Computed properties of ZnRhSi2 (P4/nmm)

ZnRhSi2 was modelled from MgRhSi2 (P21/m) by replacing Mg by Zn.

The geometry is from r2SCAN (our DFT code, 500 eV cutoff) under symmetry constraints. Values from the hybrid HSE06 (our DFT code) and PBEsol (VASP) follow a separate relaxation.

Computing times, on virtual CPUs of a shared AMD EPYC server
Method | k-points | One run
r2SCAN (our DFT code) | 11×11×4 | 47 s on 1 CPU
r2SCAN (VASP) | 11×11×4 | not given
PBEsol (VASP) | 11×11×4 | not given
r2SCAN (our DFT code, second run) | 11×11×4 | 29 s on 1 CPU
mBEEF (VASP) | 11×11×4 | not given
HSE06 (our DFT code) | 9×9×3 | 46 s on 4 CPUs
PBEsol+DMFT (w2dynamics) | 10×10×4 | not given
One run is the wall time to compute the 8-atom cell from scratch, at fixed geometry with those k-points, plus any analysis of its bands, orbitals and charges, which differs between methods. DMFT's k-points and times are for primitive cells, which can have fewer atoms, and one run covers its bands and all the iterations of its loop.

A machine-learned potential finds that this structure, once disturbed, distorts and gains at least 17 meV per atom. HSE06 tends to make a metal's bands too wide and its moments too large, so a GGA is often nearer to measurement. The density of states is a broadened average over interpolated bands, and can be 20% or more from the value at the Fermi level itself.

The crystal is tetragonal (P4/nmm). Its primitive cell in POSCAR format:
ZnRhSi2
1.0
0 0 3.56
3.56 0 0
0 9.1619 0
Zn Si Rh
2 4 2
Direct
0.25 0.75 0.2199
0.75 0.25 0.7801
0.25 0.75 0.9463
0.75 0.25 0.0537
0.75 0.75 0.5
0.25 0.25 0.5
0.25 0.75 0.6735
0.75 0.25 0.3265

At 0 K, PBEsol finds no imaginary vibration at the zone centre, though the machine-learned potential PET-OMAD-S finds it unstable, with imaginary vibration in a supercell of 32 atoms (down to 111i cm⁻¹).

Formation energy (eV/atom): r2SCAN gives −0.287, HSE06 gives −0.394, PBEsol gives −0.358
Volume per atom (Å³): r2SCAN gives 14.51, HSE06 gives 14.50, PBEsol gives 14.35
Bulk modulus (GPa): HSE06 gives 141, PBEsol gives 143
Density of states at E_F (states/eV per atom): r2SCAN gives 0.28, HSE06 gives 0.25, PBEsol gives 0.30
Shear modulus (GPa): PBEsol gives 37
Debye temperature from elasticity (K): PBEsol gives 330

It has no band gap in r2SCAN, and the states at the Fermi level are mainly Si p and Rh d. It has none in HSE06 either. Dynamical mean-field theory (PBEsol+DMFT in w2dynamics; U = 4.5 eV and J = 0.67 eV on Rh d) describes the paramagnet at 600 K. Such results depend on U and J. The paramagnet is a Fermi liquid. It has a mass enhancement of 1.0 and no large unscreened d moment.